Tetragonal CoAg2Cu2 from first principles

The starting structure is that of Cu (Fm-3m), with 1/5 of the Cu replaced by Co and 2/5 of the Cu replaced by Ag in one ordered arrangement.

How was it computed?
We optimised the atoms and lattice with plane-wave r2SCAN in VASP, keeping the symmetry. For comparison we relaxed it with PBEsol (VASP) and the machine-learned potential MACE-MPA-0.

Computing times, on virtual CPUs of a shared Intel Xeon server
Method | k-points | One run
r2SCAN (VASP) | 14×14×14 | not given
PBEsol (VASP) | 14×14×14 | not given
MACE-MPA-0 | n/a | under 1 s on 1 CPU
PBEsol+DMFT (w2dynamics) | 12×12×12 | 5.7 min on 8 CPUs
One run is the wall time to compute the 5-atom cell from scratch, at fixed geometry with those k-points, plus any analysis of its bands, orbitals and charges, which differs between methods. DMFT's k-points and times are for primitive cells, which can have fewer atoms, and one run covers its bands and all the iterations of its loop.

r2SCAN tends to overstate a metal's moments. The density of states is a broadened average over interpolated bands, and can be 20% or more from the value at the Fermi level itself. Bulk CoAg2Cu2 was computed with parallel spins. At its relaxed geometry under PBEsol, one antiparallel start ends about 160 meV per magnetic atom higher, and no other order was tried. That test may not hold for r2SCAN, which finds much larger moments.

Where are the atoms?
The crystal is tetragonal (I4/mmm). Its primitive cell in fractional coordinates:
a, b, c = 2.771, 2.771, 9.226 Å; α, β, γ = 98.64°, 81.36°, 90°
Co 0.5 0.5 0
Cu 0.9151 0.0849 0.1698
Cu 0.0849 0.9151 0.8302
Ag 0.3109 0.6891 0.3782
Ag 0.6891 0.3109 0.6218

What does the calculation predict?
Property | r2SCAN | PBEsol | MACE-MPA-0
Formation energy (eV/atom) | 0.145 | 0.169 | 0.167
Spin moment per atom (μB) | 0.35 | 0.30 | n/a
Volume per atom (Å³) | 13.85 | 13.30 | 14.25
Bulk modulus (GPa) | n/a | n/a | 109
Density of states at E_F (states/eV per atom) | 0.38 | 0.76 | n/a

It has no band gap in r2SCAN. Dynamical mean-field theory (PBEsol+DMFT in w2dynamics; U = 7.3 eV and J = 0.88 eV on Co d) describes the paramagnet at 600 K. Such results depend on U and J. The paramagnet is a metal whose quasiparticles are damped, so its mass enhancement is rough. It has a mass enhancement of 5.5 and unscreened d moments of up to 1.5 μB.

What is known of its stability?
At 0 K, MACE-MPA-0 finds it unstable, with imaginary vibration in a supercell of 80 atoms (down to 59i cm⁻¹). In r2SCAN it is unstable against its elements.